Relaxed structures: BN

In BN, every B atom was replaced by Al or Ga. Each began in the structure of BN, and the atoms and the lattice relaxed within its symmetry.

AlN (P63/mmc), unstable to distortion according to a learned potential, relaxed in optB88-vdW (SIESTA):
{"group": "P6_3/mmc", "cell": {"a": 3.142, "c": 7.13}, "sites": [["Al", "2b", 0, 0, 0.25], ["N", "2d", "1/3", "2/3", 0.75]]}
